Relaxed structures: GaAl2BN4

In GaAl2BN4, every Ga atom was replaced by Sc, Y or In. Each began in the structure of GaAl2BN4, and the atoms and the lattice relaxed within its symmetry.

GaAl2BN4 (P3m1), unstable to distortion according to a learned potential, relaxed in PBE (VASP):
{"group": "P3m1", "cell": {"a": 3.027, "c": 9.866}, "sites": [["Al", "1a", 0, 0, 0.503], ["Al", "1b", "1/3", "2/3", 0.7621], ["B", "1a", 0, 0, 0.0087], ["Ga", "1b", "1/3", "2/3", 0.2381], ["N", "1a", 0, 0, 0.1628], ["N", "1a", 0, 0, 0.694], ["N", "1b", "1/3", "2/3", 0.4359], ["N", "1b", "1/3", "2/3", 0.9553]]}

ScAl2BN4 (P3m1), unstable to distortion according to a learned potential, relaxed in PBE (VASP):
{"group": "P3m1", "cell": {"a": 3.104, "c": 10.065}, "sites": [["Al", "1a", 0, 0, 0.5114], ["Al", "1b", "1/3", "2/3", 0.762], ["B", "1a", 0, 0, 0.0028], ["N", "1a", 0, 0, 0.1498], ["N", "1a", 0, 0, 0.6998], ["N", "1b", "1/3", "2/3", 0.4472], ["N", "1b", "1/3", "2/3", 0.952], ["Sc", "1b", "1/3", "2/3", 0.235]]}

YAl2BN4 (P3m1), unstable to distortion according to a learned potential, relaxed in PBE (VASP):
{"group": "P3m1", "cell": {"a": 3.156, "c": 10.399}, "sites": [["Al", "1a", 0, 0, 0.5212], ["Al", "1b", "1/3", "2/3", 0.7619], ["B", "1a", 0, 0, 0.9944], ["N", "1a", 0, 0, 0.136], ["N", "1a", 0, 0, 0.7034], ["N", "1b", "1/3", "2/3", 0.4597], ["N", "1b", "1/3", "2/3", 0.9457], ["Y", "1b", "1/3", "2/3", 0.2376]]}

InAl2BN4 (P3m1), unstable to distortion according to a learned potential, relaxed in PBE (VASP):
{"group": "P3m1", "cell": {"a": 3.112, "c": 10.266}, "sites": [["Al", "1a", 0, 0, 0.5152], ["Al", "1b", "1/3", "2/3", 0.7623], ["B", "1a", 0, 0, 0.999], ["In", "1b", "1/3", "2/3", 0.2421], ["N", "1a", 0, 0, 0.1436], ["N", "1a", 0, 0, 0.698], ["N", "1b", "1/3", "2/3", 0.4531], ["N", "1b", "1/3", "2/3", 0.9466]]}

ScAl2BN4 (P3m1), held on the lattice of GaAl2BN4, relaxed in PBE (VASP):
{"group": "P3m1", "cell": {"a": 3.027, "c": 9.866}, "sites": [["Al", "1a", 0, 0, 0.512], ["Al", "1b", "1/3", "2/3", 0.762], ["B", "1a", 0, 0, 0.0004], ["N", "1a", 0, 0, 0.149], ["N", "1a", 0, 0, 0.6999], ["N", "1b", "1/3", "2/3", 0.448], ["N", "1b", "1/3", "2/3", 0.9518], ["Sc", "1b", "1/3", "2/3", 0.237]]}
